Crystal record: Y3NiPd2Al3 (P-6)

This crystal was modelled from YPdAl (P-62m) by replacing 33.3% of the Pd by Ni in an ordered pattern.

Method
Structure relaxed by PBE in the program VASP. Relaxed separately: the machine-learned potential MACE-MPA-0.

Computing times, on virtual CPUs of a shared server
Method | k-points | One run
PBE (VASP) | 5×5×8 | not given
r2SCAN (Quantum ESPRESSO) | 5×5×8 | 11 min on 6 CPUs
MACE-MPA-0 | n/a | under 1 s on 1 CPU
One run is the wall time to compute the 9-atom cell from scratch, at fixed geometry with those k-points, plus any analysis of its bands, orbitals and charges, which differs between methods.

The density of states is a broadened average over interpolated bands, and can be 20% or more from the value at the Fermi level itself. The properties listed below are for a state with no moment on Ni.

Structure
data_Y3NiPd2Al3
_symmetry_space_group_name_H-M 'P-6'
_symmetry_Int_Tables_number 174
_cell_length_a 7.261
_cell_length_b 7.261
_cell_length_c 3.852
_cell_angle_alpha 90
_cell_angle_beta 90
_cell_angle_gamma 120
loop_
_atom_site_label
_atom_site_fract_x
_atom_site_fract_y
_atom_site_fract_z
Al1 0.2479 0.0034 0
Y1 0.5868 0.0099 0.5
Ni1 0.6667 0.3333 0
Pd1 0 0 0.5
Pd2 0.3333 0.6667 0

Properties
Property | Method and value
Formation energy (eV/atom) | PBE gives −0.775, MACE-MPA-0 gives −0.780
Volume per atom (Å³) | PBE gives 19.54, MACE-MPA-0 gives 19.81
Bulk modulus (GPa) | MACE-MPA-0 gives 82
Density of states within 0.4 eV of E_F (states/eV per atom) | PBE gives 0.68

It has no band gap in PBE.

Stability
At 0 K, MACE-MPA-0 finds no imaginary vibration in a supercell of 18 atoms. Its PBE energy of mixing from YPdAl and YNiAl in the P-62m structure is +12 meV/atom.